Relaxed structures: AgCuBi2O2Se2

In AgCuBi2O2Se2, every Ag atom was replaced by Na, K or Au. Each began in the structure of AgCuBi2O2Se2, and the atoms and the lattice relaxed within its symmetry.

AgCuBi2O2Se2 (P-4m2), unstable to distortion according to a learned potential, relaxed in PBEsol (VASP):
{"group": "P-4m2", "cell": {"a": 3.927, "c": 9.195}, "sites": [["Ag", "1a", 0, 0, 0], ["Bi", "2g", 0, 0.5, 0.3634], ["Cu", "1b", 0.5, 0.5, 0], ["O", "1c", 0.5, 0.5, 0.5], ["O", "1d", 0, 0, 0.5], ["Se", "2g", 0, 0.5, 0.8105]]}

AgCuBi2O2Se2 (P-4m2), unstable to distortion according to a learned potential, relaxed in r2SCAN (VASP):
{"group": "P-4m2", "cell": {"a": 3.953, "c": 9.351}, "sites": [["Ag", "1a", 0, 0, 0], ["Bi", "2g", 0, 0.5, 0.3664], ["Cu", "1b", 0.5, 0.5, 0], ["O", "1c", 0.5, 0.5, 0.5], ["O", "1d", 0, 0, 0.5], ["Se", "2g", 0, 0.5, 0.8104]]}

AgCuBi2O2Se2 (P-4m2), unstable to distortion according to a learned potential, relaxed in LAK (VASP):
{"group": "P-4m2", "cell": {"a": 4.022, "c": 9.625}, "sites": [["Ag", "1a", 0, 0, 0], ["Bi", "2g", 0, 0.5, 0.3701], ["Cu", "1b", 0.5, 0.5, 0], ["O", "1c", 0.5, 0.5, 0.5], ["O", "1d", 0, 0, 0.5], ["Se", "2g", 0, 0.5, 0.8108]]}

NaCuBi2O2Se2 (P-4m2), unstable to distortion according to a learned potential, relaxed in PBEsol (VASP):
{"group": "P-4m2", "cell": {"a": 4.001, "c": 9.025}, "sites": [["Bi", "2g", 0, 0.5, 0.3648], ["Cu", "1b", 0.5, 0.5, 0], ["Na", "1a", 0, 0, 0], ["O", "1c", 0.5, 0.5, 0.5], ["O", "1d", 0, 0, 0.5], ["Se", "2g", 0, 0.5, 0.8123]]}

NaCuBi2O2Se2 (P-4m2), unstable to distortion according to a learned potential, relaxed in r2SCAN (VASP):
{"group": "P-4m2", "cell": {"a": 4.019, "c": 9.159}, "sites": [["Bi", "2g", 0, 0.5, 0.3671], ["Cu", "1b", 0.5, 0.5, 0], ["Na", "1a", 0, 0, 0], ["O", "1c", 0.5, 0.5, 0.5], ["O", "1d", 0, 0, 0.5], ["Se", "2g", 0, 0.5, 0.814]]}

NaCuBi2O2Se2 (P-4m2), unstable to distortion according to a learned potential, relaxed in LAK (VASP):
{"group": "P-4m2", "cell": {"a": 4.07, "c": 9.393}, "sites": [["Bi", "2g", 0, 0.5, 0.3696], ["Cu", "1b", 0.5, 0.5, 0], ["Na", "1a", 0, 0, 0], ["O", "1c", 0.5, 0.5, 0.5], ["O", "1d", 0, 0, 0.5], ["Se", "2g", 0, 0.5, 0.8168]]}

KCuBi2O2Se2 (P-4m2), unstable to distortion according to a learned potential, relaxed in PBEsol (VASP):
{"group": "P-4m2", "cell": {"a": 4.072, "c": 9.452}, "sites": [["Bi", "2g", 0, 0.5, 0.3741], ["Cu", "1b", 0.5, 0.5, 0], ["K", "1a", 0, 0, 0], ["O", "1c", 0.5, 0.5, 0.5], ["O", "1d", 0, 0, 0.5], ["Se", "2g", 0, 0.5, 0.7919]]}

KCuBi2O2Se2 (P-4m2), unstable to distortion according to a learned potential, relaxed in r2SCAN (VASP):
{"group": "P-4m2", "cell": {"a": 4.093, "c": 9.636}, "sites": [["Bi", "2g", 0, 0.5, 0.3769], ["Cu", "1b", 0.5, 0.5, 0], ["K", "1a", 0, 0, 0], ["O", "1c", 0.5, 0.5, 0.5], ["O", "1d", 0, 0, 0.5], ["Se", "2g", 0, 0.5, 0.792]]}

KCuBi2O2Se2 (P-4m2), unstable to distortion according to a learned potential, relaxed in LAK (VASP):
{"group": "P-4m2", "cell": {"a": 4.152, "c": 9.894}, "sites": [["Bi", "2g", 0, 0.5, 0.3794], ["Cu", "1b", 0.5, 0.5, 0], ["K", "1a", 0, 0, 0], ["O", "1c", 0.5, 0.5, 0.5], ["O", "1d", 0, 0, 0.5], ["Se", "2g", 0, 0.5, 0.7943]]}

AuCuBi2O2Se2 (P-4m2), unstable to distortion according to a learned potential, relaxed in PBEsol (VASP):
{"group": "P-4m2", "cell": {"a": 3.903, "c": 9.31}, "sites": [["Au", "1a", 0, 0, 0], ["Bi", "2g", 0, 0.5, 0.3636], ["Cu", "1b", 0.5, 0.5, 0], ["O", "1c", 0.5, 0.5, 0.5], ["O", "1d", 0, 0, 0.5], ["Se", "2g", 0, 0.5, 0.8075]]}

AuCuBi2O2Se2 (P-4m2), unstable to distortion according to a learned potential, relaxed in LAK (VASP):
{"group": "P-4m2", "cell": {"a": 3.997, "c": 9.726}, "sites": [["Au", "1a", 0, 0, 0], ["Bi", "2g", 0, 0.5, 0.3701], ["Cu", "1b", 0.5, 0.5, 0], ["O", "1c", 0.5, 0.5, 0.5], ["O", "1d", 0, 0, 0.5], ["Se", "2g", 0, 0.5, 0.8085]]}

KCuBi2O2Se2 (P-4m2), held on the lattice of AgCuBi2O2Se2, relaxed in HSE06 (VASP):
{"group": "P-4m2", "cell": {"a": 3.952, "c": 9.304}, "sites": [["Bi", "2g", 0, 0.5, 0.3711], ["Cu", "1b", 0.5, 0.5, 0], ["K", "1a", 0, 0, 0], ["O", "1c", 0.5, 0.5, 0.5], ["O", "1d", 0, 0, 0.5], ["Se", "2g", 0, 0.5, 0.7896]]}

KCuBi2O2Se2 (P-4m2), held on the lattice of AgCuBi2O2Se2, relaxed in PBEsol (VASP):
{"group": "P-4m2", "cell": {"a": 3.927, "c": 9.195}, "sites": [["Bi", "2g", 0, 0.5, 0.367], ["Cu", "1b", 0.5, 0.5, 0], ["K", "1a", 0, 0, 0], ["O", "1c", 0.5, 0.5, 0.5], ["O", "1d", 0, 0, 0.5], ["Se", "2g", 0, 0.5, 0.7906]]}

KCuBi2O2Se2 (P-4m2), held on the lattice of AgCuBi2O2Se2, relaxed in r2SCAN (VASP):
{"group": "P-4m2", "cell": {"a": 3.953, "c": 9.352}, "sites": [["Bi", "2g", 0, 0.5, 0.3699], ["Cu", "1b", 0.5, 0.5, 0], ["K", "1a", 0, 0, 0], ["O", "1c", 0.5, 0.5, 0.5], ["O", "1d", 0, 0, 0.5], ["Se", "2g", 0, 0.5, 0.7908]]}

KCuBi2O2Se2 (P-4m2), held on the lattice of AgCuBi2O2Se2, relaxed in LAK (VASP):
{"group": "P-4m2", "cell": {"a": 4.022, "c": 9.624}, "sites": [["Bi", "2g", 0, 0.5, 0.3733], ["Cu", "1b", 0.5, 0.5, 0], ["K", "1a", 0, 0, 0], ["O", "1c", 0.5, 0.5, 0.5], ["O", "1d", 0, 0, 0.5], ["Se", "2g", 0, 0.5, 0.7929]]}
